Relaxed structures: Hg6Si2O7

A uniaxial stress strained Hg6Si2O7 along [010]. Positive strain is tensile. The atoms and the rest of the lattice relaxed, so that the only stress is the imposed one.

Hg6Si2O7 (C2/m), relaxed in PBEsol (Quantum ESPRESSO):
{"group": "C2/m", "cell": {"a": 11.789, "b": 7.615, "c": 6.043, "beta": 111.29}, "sites": [["Hg", "4i", 0.1145, 0, 0.0468], ["Hg", "8j", 0.1158, 0.2358, 0.5842], ["O", "2b", 0, 0.5, 0], ["O", "4i", 0.194, 0.5, 0.8738], ["O", "8j", 0.1938, 0.3215, 0.262], ["Si", "4i", 0.1479, 0.5, 0.1018]]}

Hg6Si2O7 (C2/m), -1% uniaxial strain along [010], relaxed in PBEsol (Quantum ESPRESSO):
{"group": "C2/m", "cell": {"a": 11.798, "b": 7.542, "c": 6.088, "beta": 111.35}, "sites": [["Hg", "4i", 0.1144, 0, 0.046], ["Hg", "8j", 0.1158, 0.2362, 0.5844], ["O", "2b", 0, 0.5, 0], ["O", "4i", 0.1942, 0.5, 0.8771], ["O", "8j", 0.1936, 0.3201, 0.2627], ["Si", "4i", 0.1478, 0.5, 0.1027]]}

Hg6Si2O7 (C2/m), -0.5% uniaxial strain along [010], relaxed in PBEsol (Quantum ESPRESSO):
{"group": "C2/m", "cell": {"a": 11.794, "b": 7.58, "c": 6.063, "beta": 111.32}, "sites": [["Hg", "4i", 0.1144, 0, 0.0464], ["Hg", "8j", 0.1158, 0.236, 0.5843], ["O", "2b", 0, 0.5, 0], ["O", "4i", 0.1941, 0.5, 0.8753], ["O", "8j", 0.1937, 0.3208, 0.2623], ["Si", "4i", 0.1478, 0.5, 0.1022]]}

Hg6Si2O7 (C2/m), +0.5% uniaxial strain along [010], relaxed in PBEsol (Quantum ESPRESSO):
{"group": "C2/m", "cell": {"a": 11.784, "b": 7.656, "c": 6.021, "beta": 111.28}, "sites": [["Hg", "4i", 0.1146, 0, 0.0472], ["Hg", "8j", 0.1158, 0.2355, 0.5841], ["O", "2b", 0, 0.5, 0], ["O", "4i", 0.1939, 0.5, 0.8722], ["O", "8j", 0.1939, 0.3223, 0.2617], ["Si", "4i", 0.1479, 0.5, 0.1014]]}

Hg6Si2O7 (C2/m), +1% uniaxial strain along [010], relaxed in PBEsol (Quantum ESPRESSO):
{"group": "C2/m", "cell": {"a": 11.78, "b": 7.694, "c": 5.998, "beta": 111.26}, "sites": [["Hg", "4i", 0.1146, 0, 0.0476], ["Hg", "8j", 0.1159, 0.2353, 0.584], ["O", "2b", 0, 0.5, 0], ["O", "4i", 0.1938, 0.5, 0.8706], ["O", "8j", 0.194, 0.323, 0.2614], ["Si", "4i", 0.1479, 0.5, 0.101]]}

Hg6Si2O7 (C2/m), +1% uniaxial strain along [010], other dimensions held, relaxed in PBEsol (Quantum ESPRESSO):
{"group": "C2/m", "cell": {"a": 11.789, "b": 7.694, "c": 6.042, "beta": 111.29}, "sites": [["Hg", "4i", 0.1146, 0, 0.0467], ["Hg", "8j", 0.116, 0.2358, 0.5842], ["O", "2b", 0, 0.5, 0], ["O", "4i", 0.1941, 0.5, 0.8736], ["O", "8j", 0.1939, 0.323, 0.2619], ["Si", "4i", 0.148, 0.5, 0.102]]}
